Relaxed structures: ZrSe3

In ZrSe3, one Zr atom in 8 was replaced by Fe or Te. All runs used one cell of 32 atoms, in which the atoms and the lattice relaxed.

Fe substituting for Zr in ZrSe3 (P21/m), 1 in 8, spin-polarized, relaxed in r2SCAN+rVV10:
32
Lattice="-5.4372 7.5498 -0.022 -5.3544 -7.4888 -0.0084 4.1986 -0.0331 9.5204" pbc="T T T"
Se -5.818 -2.424 1.33
Se -8.88 0.598 1.26
Se -3.487 0.87 1.578
Se -5.843 1.069 1.591
Se -3.494 4.599 1.575
Se -5.849 4.805 1.587
Se -3.718 -3.205 1.923
Se -0.162 1.34 1.948
Zr -4.676 -0.914 3.214
Zr -4.663 2.839 3.236
Zr -4.65 6.599 3.197
Fe -4.592 -4.68 3.694
Se -1.942 -4.723 4.236
Se -7.352 -0.899 4.221
Se -1.952 -0.934 4.195
Se -1.958 2.852 4.217
Se -4.657 0.959 5.223
Se -4.684 4.726 5.213
Se -4.664 -2.794 5.28
Se 0.767 0.928 5.292
Zr -1.942 -2.816 6.196
Zr -7.344 0.977 6.23
Zr -1.969 0.964 6.184
Zr -2.01 4.704 6.226
Se -0.736 -0.891 7.744
Se -0.727 -4.653 7.829
Se -6.135 -0.909 7.786
Se -0.797 2.841 7.819
Se -3.072 -4.698 7.894
Se -3.085 -0.958 7.86
Se -3.142 2.795 7.88
Se 2.306 -0.977 7.952

Fe substituting for Zr in ZrSe3 (P21/m), 1 in 8, spin-polarized, relaxed in rVV10:
32
Lattice="-5.4911 7.6235 -0.0534 -5.4108 -7.5644 -0.0493 4.305 -0.026 9.6208" pbc="T T T"
Se -8.93 0.598 1.156
Se -5.821 -2.438 1.26
Se -3.46 0.883 1.543
Se -5.879 1.082 1.546
Se -3.456 4.644 1.547
Se -5.874 4.856 1.54
Se -3.684 -3.249 1.904
Se -0.142 1.373 1.956
Zr -4.679 -0.921 3.185
Zr -4.673 2.869 3.213
Zr -4.66 6.67 3.17
Fe -4.607 -4.722 3.659
Se -7.396 -0.905 4.201
Se -1.94 -0.939 4.211
Se -1.957 2.88 4.244
Se -1.921 -4.763 4.259
Se -4.679 0.965 5.237
Se -4.701 4.779 5.226
Se -4.684 -2.84 5.282
Se 0.8 0.962 5.331
Zr -1.973 0.981 6.244
Zr -1.906 -6.637 6.306
Zr -1.936 -2.846 6.251
Zr -2.011 4.754 6.285
Se -6.159 -0.916 7.813
Se -0.699 -0.895 7.798
Se -0.698 -4.699 7.894
Se -3.114 -0.971 7.932
Se -0.767 2.874 7.884
Se -3.102 -4.747 7.969
Se -3.171 2.828 7.966
Se 2.328 -0.987 8.068

Te substituting for Zr in ZrSe3 (P21/m), 1 in 8, relaxed in r2SCAN+rVV10:
32
Lattice="-5.4489 7.633 -0.0133 -5.4489 -7.633 -0.0133 4.2345 0 9.4731" pbc="T T T"
Se -3.527 -2.51 1.402
Se -8.976 0.602 1.389
Se -5.85 -2.783 1.599
Se -0.401 0.875 1.613
Se -5.903 0.986 1.634
Se -3.547 1.062 1.622
Se -5.903 4.739 1.634
Se -3.547 4.663 1.622
Zr -4.669 -0.89 3.202
Zr -4.669 6.614 3.202
Zr -4.756 2.862 3.275
Te -4.98 -4.771 3.359
Se -7.406 -0.958 4.218
Se -1.957 -0.95 4.232
Se -1.911 -4.771 4.271
Se -2.068 2.862 4.329
Se -4.703 -2.815 5.23
Se -4.657 0.948 5.249
Se 0.746 0.907 5.244
Se -4.657 4.777 5.249
Zr -1.92 -2.892 6.186
Zr -7.369 0.984 6.172
Zr -1.971 0.917 6.252
Zr -1.971 4.808 6.252
Se -3.096 -4.771 7.832
Se -0.752 -4.771 7.837
Se -3.117 -1.003 7.849
Se -0.767 -0.972 7.814
Se -6.216 -0.937 7.801
Se -0.764 2.862 7.807
Se 2.332 -0.905 7.863
Se -3.106 2.862 7.887

Te substituting for Zr in ZrSe3 (P21/m), 1 in 8, relaxed in rVV10:
32
Lattice="-5.502 7.7314 -0.0419 -5.502 -7.7314 -0.0419 4.3252 0 9.5762" pbc="T T T"
Se -3.497 -2.508 1.343
Se -8.999 0.575 1.301
Se -5.876 -2.805 1.557
Se -0.374 0.872 1.599
Se -5.95 1.007 1.611
Se -3.529 1.083 1.594
Se -3.529 4.715 1.594
Se -5.95 4.791 1.611
Zr -4.68 -0.891 3.183
Zr -4.68 6.689 3.183
Zr -4.773 2.899 3.264
Te -4.977 -4.832 3.352
Se -7.45 -0.972 4.218
Se -1.912 -4.832 4.306
Se -1.948 -0.961 4.26
Se -2.081 2.899 4.369
Se -4.724 -2.828 5.26
Se 0.778 0.895 5.302
Se -4.684 0.96 5.27
Se -4.684 4.838 5.27
Zr -7.43 0.996 6.209
Zr -1.928 -2.929 6.251
Zr -1.975 0.93 6.316
Zr -1.975 4.869 6.316
Se -3.121 -4.832 7.929
Se -0.72 -4.832 7.897
Se -3.165 -1.015 7.912
Se -0.754 -0.985 7.898
Se -6.256 -0.948 7.856
Se -0.727 2.899 7.86
Se 2.337 -0.918 7.953
Se -3.126 2.899 7.992
